Monoclinic Cs2PdBiSb from first principles

This crystal was built from Cs2PdSb2 (Cmcm) by making a 2 + 2 superlattice of Sb and Bi (001) planes.

Method
We optimised the atoms and lattice with plane-wave HSE06 in VASP, keeping the symmetry. We then ran the hybrid PBE0 (VASP) on the result. For comparison we relaxed it with r2SCAN (VASP) and the machine-learned potential SevenNet-0+D3(BJ).

Computing times, on virtual CPUs of a shared Intel Xeon server
Method | k-points | One run
HSE06 (VASP) | 2×2×1 | 12 min on 16 CPUs
r2SCAN (VASP) | 3×3×2 | 4.9 min on 12 CPUs
PBE0 (VASP) | 2×2×1 | 6 min on 16 CPUs
SevenNet-0+D3(BJ) | n/a | under 1 s on 1 CPU
One run is the wall time to compute the 20-atom cell from scratch, at fixed geometry with those k-points, plus any analysis of its bands, orbitals and charges, which differs between methods. Semilocal runs correct the energies, forces and stresses of HSE06 (VASP) for a coarse k-mesh, and a single run's time leaves them out.

Spin-orbit coupling is left out of the properties listed below, though the crystal holds Bi and Sb. PBE0 is a global hybrid on PBE. PBE0 typically makes a semiconductor's gap 0.5 eV too wide. The HSE06 k-mesh is coarse, which can put its gap about 0.1 eV off.

Structure
Monoclinic, C2/m (No. 12), with a = 15.259 Å, b = 7.812 Å, c = 13.895 Å, β = 90.0°
Pd 4i (0.0001, 0, 0.7468), 2a (0, 0, 0), 2c (0, 0, 1/2)
Bi 8j (0.3993, 0.312, 0.1259)
Sb 8j (0.0981, 0.178, 0.3761)
Cs 4i (0.1956, 0, 0.1274), 4i (0.2008, 0, 0.6225), 4i (0.6039, 0, 0.1299), 4i (0.4010, 0, 0.3795)

Stability
At 0 K, SevenNet-0+D3(BJ) finds a vibration that is very soft or unstable.

Properties
Property | HSE06 | r2SCAN | SevenNet-0+D3(BJ) | PBE0
Band gap (eV) | 1.18 | 0.94 | n/a | 1.82
Formation energy (eV/atom) | −0.574 | −0.571 | −0.417 | n/a
Volume per atom (Å³) | 41.41 | 40.84 | 37.34 | n/a
Harmonic-mean electron mass (m_e) | n/a | 0.309 | n/a | n/a

In HSE06 the gap is indirect; the valence edge is mainly Bi p.